Relaxed structures: WMoTe4

In WMoTe4, one W atom in 4 was replaced by V, Sb or Ta. All runs used one cell of 24 atoms, in which the atoms and the lattice relaxed.

V substituting for W in WMoTe4 (P-6m2), 1 in 4, spin-polarized, relaxed in rev-vdW-DF2 (VASP):
{"group": "P-6m2", "cell": {"a": 7.09, "c": 13.957}, "sites": [["Mo", "1f", "2/3", "1/3", 0.5], ["Mo", "3k", 0.1666, 0.3333, 0.5], ["Te", "2g", 0, 0, 0.3702], ["Te", "2i", "2/3", "1/3", 0.1326], ["Te", "6n", 0.0003, 0.5002, 0.3702], ["Te", "6n", 0.1644, 0.3288, 0.1275], ["V", "1a", 0, 0, 0], ["W", "3j", 0.5032, 0.0064, 0]]}
